Relaxed structures: Pt5AlSn

One point defect at a time was put into Pt5AlSn: Al vacancy; Al-on-Sn antisite; Sn-on-Pt antisite (11-fold site). The perfect cell has 28 atoms. Its lattice was held, and the atoms relaxed.

Pt5AlSn (P4/mmm), relaxed in r2SCAN:
{"group": "P4/mmm", "cell": {"a": 4.003, "c": 7.106}, "sites": [["Al", "1b", 0, 0, 0.5], ["Pt", "1a", 0, 0, 0], ["Pt", "4i", 0, 0.5, 0.2875], ["Sn", "1c", 0.5, 0.5, 0]]}

Pt5AlSn (P4/mmm), relaxed in PBEsol:
{"group": "P4/mmm", "cell": {"a": 3.987, "c": 7.074}, "sites": [["Al", "1b", 0, 0, 0.5], ["Pt", "1a", 0, 0, 0], ["Pt", "4i", 0, 0.5, 0.2866], ["Sn", "1c", 0.5, 0.5, 0]]}

A neutral Al vacancy in Pt5AlSn (P4/mmm), 28-atom cell, relaxed in r2SCAN:
{"group": "I4/mmm", "cell": {"a": 8.007, "c": 14.212}, "sites": [["Al", "2b", 0, 0, 0.5], ["Al", "4c", 0, 0.5, 0], ["Pt", "4d", 0, 0.5, 0.25], ["Pt", "4e", 0, 0, 0.2473], ["Pt", "16n", 0, 0.2419, 0.1003], ["Pt", "16n", 0, 0.2507, 0.3931], ["Sn", "8f", 0.25, 0.25, 0.25]]}

A neutral Al vacancy in Pt5AlSn (P4/mmm), 28-atom cell, relaxed in PBEsol:
{"group": "I4/mmm", "cell": {"a": 7.974, "c": 14.147}, "sites": [["Al", "2b", 0, 0, 0.5], ["Al", "4c", 0, 0.5, 0], ["Pt", "4d", 0, 0.5, 0.25], ["Pt", "4e", 0, 0, 0.247], ["Pt", "16n", 0, 0.2413, 0.1002], ["Pt", "16n", 0, 0.2507, 0.3926], ["Sn", "8f", 0.25, 0.25, 0.25]]}

A neutral Al-on-Sn antisite in Pt5AlSn (P4/mmm), 28-atom cell, relaxed in r2SCAN:
28
Lattice="0 8.0067 0 -8.0067 0 0 4.0033 4.0033 7.1058" pbc="T T T"
Pt -7.742 0.282 0.015
Sn -2.046 1.966 0.015
Al -5.959 2.071 0.015
Pt -0.114 3.775 0.015
Pt -3.897 4.128 0.015
Sn -6.061 5.98 0.015
Sn -2.004 6.023 0.015
Pt -4.257 7.918 0.015
Pt -4.066 2.001 1.904
Pt -6.027 3.963 1.903
Pt -0.012 6.015 1.92
Pt -2.013 8.016 1.918
Pt -2.012 3.994 2.132
Pt -4.034 6.016 2.13
Pt 0.01 2 2.178
Pt -6.028 8.037 2.181
Al -4.121 3.909 3.549
Al 0.086 4.109 3.568
Al -0.117 7.912 3.586
Al -3.917 8.113 3.567
Pt -2.024 4.033 4.954
Pt -3.993 6.003 4.957
Pt 1.991 7.997 5.003
Pt -0.03 10.019 5.006
Pt 1.99 4.012 5.217
Pt -0.063 6.005 5.231
Pt -2.023 7.966 5.232
Pt -4.015 10.018 5.215

A neutral Al-on-Sn antisite in Pt5AlSn (P4/mmm), 28-atom cell, relaxed in PBEsol:
28
Lattice="0 7.9742 0 -7.9742 0 0 3.9871 3.9871 7.0737" pbc="T T T"
Pt -7.739 0.251 0.015
Al -5.95 2.041 0.015
Sn -2.032 1.971 0.015
Pt -0.116 3.783 0.015
Pt -3.883 4.107 0.015
Sn -6.023 5.962 0.015
Sn -1.998 5.993 0.015
Pt -4.222 7.889 0.015
Pt -4.049 1.994 1.887
Pt -6.001 3.943 1.88
Pt -0.009 5.991 1.903
Pt -2.005 7.984 1.896
Pt -2.005 3.98 2.124
Pt -4.017 5.991 2.12
Pt 0.01 1.994 2.154
Pt -6.002 8.007 2.159
Al -4.11 3.891 3.537
Al 0.093 4.096 3.551
Al -0.123 7.878 3.566
Al -3.894 8.083 3.552
Pt -2.015 4.02 4.944
Pt -3.977 5.981 4.949
Pt 1.982 7.967 4.979
Pt -0.029 9.978 4.983
Pt 1.982 3.997 5.207
Pt -0.062 5.981 5.216
Pt -2.014 7.93 5.223
Pt -3.996 9.978 5.2

A neutral Sn-on-Pt antisite (11-fold site) in Pt5AlSn (P4/mmm), 28-atom cell, relaxed in r2SCAN:
28
Lattice="0 8.0067 0 -8.0067 0 0 4.0033 4.0033 7.1058" pbc="T T T"
Pt 0 0.233 0.019
Pt 0 3.771 0.019
Pt -4.003 4.211 0.018
Pt -4.003 7.799 0.018
Pt 0 6.005 1.802
Pt -4.003 2.002 1.886
Pt -6.046 3.97 2.064
Pt -1.961 3.97 2.064
Pt -6.046 8.04 2.064
Pt -1.961 8.04 2.064
Sn 0 2.002 2.221
Pt -4.003 6.005 2.164
Al -4.003 3.901 3.542
Al -4.003 8.109 3.542
Al 0 4.318 3.626
Al 0 7.692 3.626
Pt -4.003 6.005 4.939
Pt 0 10.008 4.875
Pt -2.01 3.985 5.056
Pt 2.01 3.985 5.056
Pt -2.01 8.025 5.056
Pt 2.01 8.025 5.056
Pt -4.003 10.008 5.192
Pt 0 6.005 5.313
Sn -1.948 6.005 7.023
Sn 1.948 6.005 7.023
Sn -2.012 10.008 7.075
Sn 2.012 10.008 7.075

A neutral Sn-on-Pt antisite (11-fold site) in Pt5AlSn (P4/mmm), 28-atom cell, relaxed in PBEsol:
28
Lattice="0 7.9742 0 -7.9742 0 0 3.9871 3.9871 7.0737" pbc="T T T"
Pt 0 0.216 0.011
Pt 0 3.771 0.011
Pt -3.987 4.182 0.019
Pt -3.987 7.779 0.019
Pt 0 5.981 1.777
Pt -3.987 1.994 1.868
Pt -6.019 3.959 2.047
Pt -1.956 3.959 2.047
Pt -6.019 8.002 2.047
Pt -1.956 8.002 2.047
Sn 0 1.994 2.222
Pt -3.987 5.981 2.151
Al -3.987 3.88 3.526
Al -3.987 8.082 3.526
Al 0 4.313 3.606
Al 0 7.648 3.606
Pt -3.987 5.981 4.921
Pt 0 9.968 4.871
Pt -2 3.968 5.036
Pt 2 3.968 5.036
Pt -2 7.993 5.036
Pt 2 7.993 5.036
Pt -3.987 9.968 5.176
Pt 0 5.981 5.308
Sn -1.954 5.981 6.999
Sn 1.954 5.981 6.999
Sn -1.994 9.968 7.042
Sn 1.994 9.968 7.042
